Relaxed structures: Mg2La3Ag

In Mg2La3Ag, one Ag atom in 4 was replaced by Cu, Zn or Au. All runs used one cell of 24 atoms, in which the atoms and the lattice relaxed.

Mg2La3Ag (P4/mmm), relaxed in r2SCAN+SOC:
{"group": "P4/mmm", "cell": {"a": 3.939, "c": 11.655}, "sites": [["Ag", "1d", 0.5, 0.5, 0.5], ["La", "1a", 0, 0, 0], ["La", "2g", 0, 0, 0.3443], ["Mg", "2h", 0.5, 0.5, 0.1676]]}

Mg2La3Ag (P4/mmm), relaxed in HSEsol:
{"group": "P4/mmm", "cell": {"a": 3.905, "c": 11.533}, "sites": [["Ag", "1d", 0.5, 0.5, 0.5], ["La", "1a", 0, 0, 0], ["La", "2g", 0, 0, 0.342], ["Mg", "2h", 0.5, 0.5, 0.1666]]}

Mg2La3Ag (P4/mmm), relaxed in HSE06:
{"group": "P4/mmm", "cell": {"a": 3.952, "c": 11.668}, "sites": [["Ag", "1d", 0.5, 0.5, 0.5], ["La", "1a", 0, 0, 0], ["La", "2g", 0, 0, 0.34], ["Mg", "2h", 0.5, 0.5, 0.1654]]}

Cu substituting for Ag in Mg2La3Ag (P4/mmm), 1 in 4, relaxed in r2SCAN:
{"group": "I4/mmm", "cell": {"a": 7.835, "c": 23.343}, "sites": [["Ag", "2a", 0, 0, 0], ["Ag", "4c", 0, 0.5, 0], ["Cu", "2b", 0, 0, 0.5], ["La", "8f", 0.25, 0.25, 0.25], ["La", "16m", 0.2441, 0.2441, 0.4242], ["Mg", "4e", 0, 0, 0.1637], ["Mg", "4e", 0, 0, 0.3332], ["Mg", "8g", 0, 0.5, 0.1653]]}

Cu substituting for Ag in Mg2La3Ag (P4/mmm), 1 in 4, relaxed in PBEsol:
{"group": "I4/mmm", "cell": {"a": 7.719, "c": 22.816}, "sites": [["Ag", "2a", 0, 0, 0], ["Ag", "4c", 0, 0.5, 0], ["Cu", "2b", 0, 0, 0.5], ["La", "8f", 0.25, 0.25, 0.25], ["La", "16m", 0.2442, 0.2442, 0.4247], ["Mg", "4e", 0, 0, 0.163], ["Mg", "4e", 0, 0, 0.3337], ["Mg", "8g", 0, 0.5, 0.1647]]}

Cu substituting for Ag in Mg2La3Ag (P4/mmm), 1 in 4, relaxed in r2SCAN+SOC:
{"group": "I4/mmm", "cell": {"a": 7.833, "c": 23.346}, "sites": [["Ag", "2a", 0, 0, 0], ["Ag", "4c", 0, 0.5, 0], ["Cu", "2b", 0, 0, 0.5], ["La", "8f", 0.25, 0.25, 0.25], ["La", "16m", 0.2442, 0.2442, 0.4242], ["Mg", "4e", 0, 0, 0.1637], ["Mg", "4e", 0, 0, 0.3333], ["Mg", "8g", 0, 0.5, 0.1652]]}

Cu substituting for Ag in Mg2La3Ag (P4/mmm), 1 in 4, relaxed in HSE06:
{"group": "I4/mmm", "cell": {"a": 7.861, "c": 23.379}, "sites": [["Ag", "2a", 0, 0, 0], ["Ag", "4c", 0, 0.5, 0], ["Cu", "2b", 0, 0, 0.5], ["La", "8f", 0.25, 0.25, 0.25], ["La", "16m", 0.2453, 0.2453, 0.4215], ["Mg", "4e", 0, 0, 0.1654], ["Mg", "4e", 0, 0, 0.3323], ["Mg", "8g", 0, 0.5, 0.1666]]}

Zn substituting for Ag in Mg2La3Ag (P4/mmm), 1 in 4, relaxed in r2SCAN:
{"group": "I4/mmm", "cell": {"a": 7.853, "c": 23.421}, "sites": [["Ag", "2a", 0, 0, 0], ["Ag", "4c", 0, 0.5, 0], ["La", "8f", 0.25, 0.25, 0.25], ["La", "16m", 0.2474, 0.2474, 0.4233], ["Mg", "4e", 0, 0, 0.1649], ["Mg", "4e", 0, 0, 0.3345], ["Mg", "8g", 0, 0.5, 0.1658], ["Zn", "2b", 0, 0, 0.5]]}

Zn substituting for Ag in Mg2La3Ag (P4/mmm), 1 in 4, relaxed in PBEsol:
{"group": "I4/mmm", "cell": {"a": 7.74, "c": 22.863}, "sites": [["Ag", "2a", 0, 0, 0], ["Ag", "4c", 0, 0.5, 0], ["La", "8f", 0.25, 0.25, 0.25], ["La", "16m", 0.2477, 0.2477, 0.4238], ["Mg", "4e", 0, 0, 0.1646], ["Mg", "4e", 0, 0, 0.3348], ["Mg", "8g", 0, 0.5, 0.1653], ["Zn", "2b", 0, 0, 0.5]]}

Zn substituting for Ag in Mg2La3Ag (P4/mmm), 1 in 4, relaxed in r2SCAN+SOC:
{"group": "I4/mmm", "cell": {"a": 7.852, "c": 23.418}, "sites": [["Ag", "2a", 0, 0, 0], ["Ag", "4c", 0, 0.5, 0], ["La", "8f", 0.25, 0.25, 0.25], ["La", "16m", 0.2475, 0.2475, 0.4233], ["Mg", "4e", 0, 0, 0.1649], ["Mg", "4e", 0, 0, 0.3345], ["Mg", "8g", 0, 0.5, 0.1658], ["Zn", "2b", 0, 0, 0.5]]}

Zn substituting for Ag in Mg2La3Ag (P4/mmm), 1 in 4, relaxed in HSE06:
{"group": "I4/mmm", "cell": {"a": 7.876, "c": 23.456}, "sites": [["Ag", "2a", 0, 0, 0], ["Ag", "4c", 0, 0.5, 0], ["La", "8f", 0.25, 0.25, 0.25], ["La", "16m", 0.247, 0.247, 0.4209], ["Mg", "4e", 0, 0, 0.1661], ["Mg", "4e", 0, 0, 0.3336], ["Mg", "8g", 0, 0.5, 0.1668], ["Zn", "2b", 0, 0, 0.5]]}

Au substituting for Ag in Mg2La3Ag (P4/mmm), 1 in 4, relaxed in r2SCAN:
{"group": "I4/mmm", "cell": {"a": 7.866, "c": 23.306}, "sites": [["Ag", "2a", 0, 0, 0], ["Ag", "4c", 0, 0.5, 0], ["Au", "2b", 0, 0, 0.5], ["La", "8f", 0.25, 0.25, 0.25], ["La", "16m", 0.2469, 0.2469, 0.4231], ["Mg", "4e", 0, 0, 0.1651], ["Mg", "4e", 0, 0, 0.3326], ["Mg", "8g", 0, 0.5, 0.1658]]}

Au substituting for Ag in Mg2La3Ag (P4/mmm), 1 in 4, relaxed in PBEsol:
{"group": "I4/mmm", "cell": {"a": 7.759, "c": 22.734}, "sites": [["Ag", "2a", 0, 0, 0], ["Ag", "4c", 0, 0.5, 0], ["Au", "2b", 0, 0, 0.5], ["La", "8f", 0.25, 0.25, 0.25], ["La", "16m", 0.2472, 0.2472, 0.4237], ["Mg", "4e", 0, 0, 0.1645], ["Mg", "4e", 0, 0, 0.3334], ["Mg", "8g", 0, 0.5, 0.1652]]}

Au substituting for Ag in Mg2La3Ag (P4/mmm), 1 in 4, relaxed in r2SCAN+SOC:
{"group": "I4/mmm", "cell": {"a": 7.863, "c": 23.301}, "sites": [["Ag", "2a", 0, 0, 0], ["Ag", "4c", 0, 0.5, 0], ["Au", "2b", 0, 0, 0.5], ["La", "8f", 0.25, 0.25, 0.25], ["La", "16m", 0.2465, 0.2465, 0.4234], ["Mg", "4e", 0, 0, 0.1649], ["Mg", "4e", 0, 0, 0.3326], ["Mg", "8g", 0, 0.5, 0.1657]]}

Au substituting for Ag in Mg2La3Ag (P4/mmm), 1 in 4, relaxed in HSEsol:
{"group": "I4/mmm", "cell": {"a": 7.793, "c": 23.084}, "sites": [["Ag", "2a", 0, 0, 0], ["Ag", "4c", 0, 0.5, 0], ["Au", "2b", 0, 0, 0.5], ["La", "8f", 0.25, 0.25, 0.25], ["La", "16m", 0.2465, 0.2465, 0.4222], ["Mg", "4e", 0, 0, 0.1656], ["Mg", "4e", 0, 0, 0.3321], ["Mg", "8g", 0, 0.5, 0.1663]]}

Au substituting for Ag in Mg2La3Ag (P4/mmm), 1 in 4, relaxed in HSE06:
{"group": "I4/mmm", "cell": {"a": 7.881, "c": 23.355}, "sites": [["Ag", "2a", 0, 0, 0], ["Ag", "4c", 0, 0.5, 0], ["Au", "2b", 0, 0, 0.5], ["La", "8f", 0.25, 0.25, 0.25], ["La", "16m", 0.2464, 0.2464, 0.4214], ["Mg", "4e", 0, 0, 0.166], ["Mg", "4e", 0, 0, 0.3315], ["Mg", "8g", 0, 0.5, 0.1668]]}
